Relaxed structures: Pt4S3Se4Te

One point defect at a time was put into Pt4S3Se4Te: Se-on-S antisite (site 1 of 3); Pt-on-S antisite (site 3 of 3); Se vacancy (site 1 of 4). The perfect cell has 24 atoms. Its lattice was held, and the atoms relaxed.

Pt4S3Se4Te (Cm), relaxed in r2SCAN+rVV10:
{"group": "Cm", "cell": {"a": 22.225, "b": 3.694, "c": 6.393, "beta": 106.58}, "sites": [["Pt", "2a", 0.2547, 0.5, 0.429], ["Pt", "2a", 0.2557, 0, 0.9149], ["Pt", "2a", 0.492, 0, 0.1589], ["Pt", "2a", 0.4938, 0.5, 0.6598], ["S", "2a", 0.2001, 0, 0.5366], ["S", "2a", 0.4373, 0.5, 0.2736], ["S", "2a", 0.4379, 0, 0.7685], ["Se", "2a", 0.0534, 0, 0.0563], ["Se", "2a", 0.0547, 0.5, 0.5507], ["Se", "2a", 0.3139, 0, 0.3126], ["Se", "2a", 0.3215, 0.5, 0.8221], ["Te", "2a", 0.1847, 0.5, 0.017]]}

Pt4S3Se4Te (started in Cm), relaxed in rVV10 (doubtful: it relaxed to a cell whose proportions differ from the given one's by over 8%):
24
Lattice="-1.862 3.7836 6.2758 1.8625 3.7845 -6.2762 -9.0817 -1.8923 -6.0509" pbc="T T T"
Se -7.003 3.784 -8.826
S -4.498 1.892 -7.018
Se -7.953 1.892 -5.736
Pt -3.673 3.784 -5.669
Se -2.772 1.892 -4.205
Pt 1.128 3.785 -4.21
Se -2.772 5.676 -4.205
Te -5.756 0 -3.944
Te -5.756 3.784 -3.944
Se -8.865 3.784 -2.55
S -0.654 3.784 -2.483
Pt -4.61 1.892 -2.424
Pt -4.61 5.676 -2.425
Pt 0.166 1.892 -1.089
Pt 0.166 5.676 -1.089
Se -3.54 0 -1.031
Se -3.54 3.784 -1.031
S -6.36 1.892 -0.742
Se -9.815 1.891 0.54
Pt -5.535 3.783 0.607
S -1.585 1.892 0.69
S -1.585 5.676 0.69
Pt -0.734 3.784 2.066
S -2.517 3.784 3.793

A neutral Se-on-S antisite (site 1 of 3) in Pt4S3Se4Te (Cm), 24-atom cell, relaxed in r2SCAN+rVV10:
24
Lattice="-1.8102 3.6937 6.1314 1.8103 3.6935 -6.1313 -9.3168 -1.8469 -6.0566" pbc="T T T"
Se -7.211 3.693 -8.738
S -4.634 1.845 -6.928
Se -8.206 1.849 -5.748
Pt -3.813 3.694 -5.607
Se -2.93 1.847 -4.173
Se -2.918 5.54 -4.176
Pt 1.11 3.715 -4.098
Te -5.862 -0.004 -3.934
Te -5.864 3.698 -3.932
Se -9.095 3.694 -2.637
Pt -4.736 1.847 -2.446
S -0.64 3.703 -2.432
Pt -4.725 5.54 -2.443
Se -3.669 0.005 -1.081
Pt 0.16 1.847 -1.064
Se -3.666 3.688 -1.083
Pt 0.177 5.54 -1.083
S -6.448 1.848 -0.793
Se -10.016 1.845 0.383
Pt -5.62 3.693 0.524
Se -1.676 5.54 0.64
S -1.547 1.847 0.688
Pt -0.7 3.672 2.033
S -2.45 3.684 3.7

A neutral Se-on-S antisite (site 1 of 3) in Pt4S3Se4Te (Cm), 24-atom cell, relaxed in rVV10 (doubtful: it relaxed to a cell whose proportions differ from the given one's by over 8%):
24
Lattice="-1.862 3.7836 6.2758 1.8625 3.7845 -6.2762 -9.0817 -1.8923 -6.0509" pbc="T T T"
Se -6.909 3.784 -8.789
S -4.516 1.891 -7.027
Se -7.944 1.894 -5.729
Pt -3.691 3.785 -5.678
Se -2.795 1.892 -4.211
Pt 1.156 3.809 -4.184
Se -2.784 5.675 -4.212
Te -5.768 -0.003 -3.955
Te -5.772 3.787 -3.954
Se -8.854 3.784 -2.548
S -0.625 3.797 -2.479
Pt -4.635 1.892 -2.435
Pt -4.627 5.676 -2.434
Pt 0.181 1.892 -1.082
Pt 0.203 5.676 -1.102
Se -3.559 0.003 -1.041
Se -3.556 3.78 -1.044
S -6.379 1.893 -0.747
Se -9.805 1.889 0.548
Pt -5.55 3.782 0.598
S -1.56 1.892 0.715
Se -1.69 5.677 0.663
Pt -0.706 3.759 2.092
S -2.486 3.772 3.799

A neutral Pt-on-S antisite (site 3 of 3) in Pt4S3Se4Te (Cm), 24-atom cell, relaxed in r2SCAN+rVV10:
24
Lattice="-1.8102 3.6937 6.1314 1.8103 3.6935 -6.1313 -9.3168 -1.8469 -6.0566" pbc="T T T"
Pt -8.119 1.845 -10.104
Se -7.147 3.639 -8.657
Se -1.96 3.671 -7.25
Pt -5.087 1.849 -7.098
Se -8.074 1.844 -5.721
Pt -3.902 3.715 -5.672
Se -8.122 5.542 -5.699
Se -3.023 1.847 -4.284
Te -5.92 -0.003 -3.975
Pt -9.885 1.847 -3.958
Te -5.918 3.699 -3.975
Pt -4.794 1.848 -2.501
Se -8.967 3.741 -2.528
Pt -4.786 5.541 -2.507
S -0.575 3.696 -2.382
Se -3.774 3.718 -1.12
Pt 0.241 1.847 -1.005
Pt 0.248 5.538 -1.003
S -6.525 1.848 -0.859
Pt -5.713 3.675 0.459
S -1.454 1.863 0.755
S -1.449 5.523 0.751
Se -4.749 1.847 1.917
S -2.348 3.689 3.742

A neutral Pt-on-S antisite (site 3 of 3) in Pt4S3Se4Te (Cm), 24-atom cell, relaxed in rVV10 (doubtful: it relaxed to a cell whose proportions differ from the given one's by over 8%):
24
Lattice="-1.862 3.7836 6.2758 1.8625 3.7845 -6.2762 -9.0817 -1.8923 -6.0509" pbc="T T T"
Se -6.905 3.715 -8.726
Se -1.743 3.762 -7.332
Pt -4.93 1.897 -7.181
Se -7.872 1.887 -5.727
Pt -3.712 3.809 -5.713
Se -7.92 5.677 -5.704
Se -2.831 1.893 -4.297
Pt 1.178 3.782 -4.163
Te -5.766 -0.005 -3.976
Te -5.765 3.794 -3.976
Pt -4.633 1.894 -2.466
Se -8.784 3.841 -2.454
S -0.62 3.79 -2.454
Pt -4.617 5.678 -2.474
Se -3.607 3.808 -1.059
Pt 0.197 1.891 -1.049
Pt 0.208 5.674 -1.046
S -6.392 1.894 -0.78
Pt -5.574 3.764 0.562
S -1.522 5.663 0.746
S -1.526 1.903 0.755
Se -4.593 1.893 2.058
Pt -0.644 3.782 2.127
S -2.439 3.775 3.816

A neutral Se vacancy (site 1 of 4) in Pt4S3Se4Te (Cm), 24-atom cell, relaxed in r2SCAN+rVV10:
23
Lattice="-1.8102 3.6937 6.1314 1.8103 3.6935 -6.1313 -9.3168 -1.8469 -6.0566" pbc="T T T"
Se -7.286 3.704 -8.767
S -4.605 1.862 -6.933
Se -8.198 1.864 -5.723
Se -8.185 5.521 -5.73
Pt -3.845 3.694 -5.622
Se -2.928 1.864 -4.174
Se -2.924 5.525 -4.173
Pt 1.106 3.693 -4.108
Te -5.93 3.695 -3.978
Te -5.845 0 -3.903
Se -9.071 3.682 -2.652
Pt -4.766 1.896 -2.463
Pt -4.763 5.493 -2.461
S -0.637 3.682 -2.417
Pt 0.19 1.845 -1.051
Se -3.672 3.694 -1.084
Pt 0.162 5.54 -1.06
S -6.415 1.834 -0.801
Pt -5.625 3.695 0.529
S -1.553 1.833 0.663
S -1.569 5.554 0.666
Pt -0.726 3.693 2.016
S -2.47 3.703 3.723

A neutral Se vacancy (site 1 of 4) in Pt4S3Se4Te (Cm), 24-atom cell, relaxed in rVV10 (doubtful: it relaxed to a cell whose proportions differ from the given one's by over 8%):
23
Lattice="-1.862 3.7836 6.2758 1.8625 3.7845 -6.2762 -9.0817 -1.8923 -6.0509" pbc="T T T"
Se -7.007 3.792 -8.829
S -4.456 1.913 -7.019
Se -7.95 1.91 -5.715
Pt -3.698 3.784 -5.684
Se -7.942 5.654 -5.719
Se -2.777 1.912 -4.198
Pt 1.132 3.785 -4.206
Se -2.773 5.658 -4.197
Te -5.827 3.787 -3.992
Te -5.728 0 -3.91
Se -8.844 3.775 -2.572
S -0.637 3.774 -2.473
Pt -4.646 1.938 -2.439
Pt -4.643 5.632 -2.436
Pt 0.19 1.89 -1.08
Pt 0.164 5.676 -1.089
Se -3.546 3.783 -1.039
S -6.319 1.874 -0.743
Pt -5.529 3.785 0.616
S -1.581 1.882 0.685
S -1.598 5.685 0.686
Pt -0.741 3.783 2.065
S -2.518 3.791 3.807
